Computed properties of Pb3Ge2Sn (I-4m2)

Pb3Ge2Sn was built from Si3Ge2Sn (I-4m2; itself made from Ge by substitution) by replacing Si by Pb.

We optimised the atoms and lattice with plane-wave r2SCAN in VASP, keeping the symmetry. For comparison we relaxed it with PBEsol (VASP), the machine-learned potential SevenNet-0 and OFR2 (VASP).

Computing times, on virtual CPUs of a shared AMD EPYC server
Method | k-points | One run
r2SCAN (VASP) | 9×9×9 | 3.7 min on 4 CPUs
PBEsol (VASP) | 9×9×9 | 2.4 min on 4 CPUs
LAK (VASP) | 9×9×9 | 7.2 min on 4 CPUs
OFR2 (VASP) | 9×9×9 | 3.1 min on 4 CPUs
HSE06 (VASP) | 5×5×5 | 24 min on 16 CPUs
SevenNet-0 | n/a | under 1 s on 1 CPU
One run is the wall time to compute the 6-atom cell from scratch, at fixed geometry with those k-points, plus any analysis of its bands, orbitals and charges, which differs between methods.

OFR2 is an orbital-free form of r2SCAN, made for metals, which takes the density's Laplacian in place of the kinetic energy density. The density of states is a broadened average over interpolated bands, and can be 20% or more from the value at the Fermi level itself.

data_Pb3Ge2Sn
_symmetry_space_group_name_H-M 'I-4m2'
_symmetry_Int_Tables_number 119
_cell_length_a 4.525
_cell_length_b 4.525
_cell_length_c 19.912
_cell_angle_alpha 90
_cell_angle_beta 90
_cell_angle_gamma 90
loop_
_atom_site_label
_atom_site_fract_x
_atom_site_fract_y
_atom_site_fract_z
Pb1 0 0 0.1541
Pb2 0 0.5 0.25
Ge1 0.5 0 0.0747
Sn1 0 0 0.5

Formation energy (eV/atom): r2SCAN gives 0.181, PBEsol gives 0.242, SevenNet-0 gives 0.187, OFR2 gives 0.200
Volume per atom (Å³): r2SCAN gives 33.97, PBEsol gives 33.56, SevenNet-0 gives 35.51, OFR2 gives 33.16
Bulk modulus (GPa): r2SCAN gives 40, PBEsol gives 40
Density of states at E_F (states/eV per atom): r2SCAN gives 0.22, PBEsol gives 0.26, OFR2 gives 0.23
Shear modulus (GPa): r2SCAN gives 16, PBEsol gives 12
Debye temperature from elasticity (K): r2SCAN gives 155, PBEsol gives 135
Highest phonon at Γ (cm⁻¹): PBEsol gives 199, SevenNet-0 gives 180

It has no band gap in r2SCAN. In GPAW, PBEsol gives a Debye temperature from elasticity of 146 K (while in VASP it gives 135 K).

At 0 K, PBEsol finds no imaginary vibration at the zone centre, though SevenNet-0 finds almost no stiffness against one strain. In r2SCAN it is unstable against its elements.